Computed properties of SnSe5 (C2/m)

The starting structure is a calculated one from the Open Quantum Materials Database.

Structure relaxed by HSE06+D3 in the program VASP. Also run on that structure: r2SCAN (VASP). Relaxed separately: r2SCAN+D3(BJ) (our DFT code) and the machine-learned potential MACE-MPA-0+D3(BJ).

Computing times, on virtual CPUs of a shared AMD EPYC server
Method | k-points | One run
HSE06+D3 (VASP) | 4×4×3 | not given
r2SCAN+D3(BJ) (our DFT code) | 7×7×4 | 86 s on 1 CPU
r2SCAN (VASP) | 7×7×4 | not given
TASK (VASP) | 7×7×4 | not given
HSE12s (our DFT code) | 4×4×2 | 78 s on 1 CPU
MACE-MPA-0+D3(BJ) | n/a | under 1 s on 1 CPU
One run is the wall time to compute the 6-atom cell from scratch, at fixed geometry with those k-points, plus any analysis of its bands, orbitals and charges, which differs between methods. Semilocal runs correct the energies, forces and stresses of HSE06+D3 (VASP) for a coarse k-mesh, and a single run's time leaves them out.

HSE06+D3 (VASP): In tests on layered crystals, this functional mostly had a layer's own lattice within 1%, but put the layers 2 to 3% too far apart. The HSE06+D3 k-mesh is coarse, which can put its gap about 0.05 eV off.

The crystal is monoclinic (C2/m). Its primitive cell in POSCAR format:
SnSe5
1.0
-1.9818 1.0523 -6.2915
1.7858 1.0554 -6.3494
0.0066 -6.4221 0.0839
Se Sn
5 1
Direct
0.5 0.5 0.5
0.8769 0.8769 0.614
0.1231 0.1231 0.386
0.6244 0.6244 0.8736
0.3756 0.3756 0.1264
0 0 0

Sn has 6 Se at 2.69 Å.

Property | Method and value
Band gap (eV) | HSE06+D3 gives 0.86, r2SCAN+D3(BJ) gives 0.52, r2SCAN gives 0.56
Formation energy (eV/atom) | r2SCAN+D3(BJ) gives −0.115, MACE-MPA-0+D3(BJ) gives −0.142
Volume per atom (Å³) | HSE06+D3 gives 25.44, r2SCAN+D3(BJ) gives 25.27, MACE-MPA-0+D3(BJ) gives 25.12
Bulk modulus (GPa) | MACE-MPA-0+D3(BJ) gives 37
Harmonic-mean electron mass (m_e) | r2SCAN+D3(BJ) gives 0.296, r2SCAN gives 0.312
Shear modulus (GPa) | MACE-MPA-0+D3(BJ) gives 12
Highest TO phonon at Γ (cm⁻¹) | MACE-MPA-0+D3(BJ) gives 243

In HSE06+D3 the gap is indirect. rVV10 in our DFT code disagrees on the band gap, giving 0.08 eV. LDA in the program VASP disagrees on the band gap, giving 0.27 eV.

At 0 K, rVV10 in our DFT code finds no imaginary vibration at the zone centre.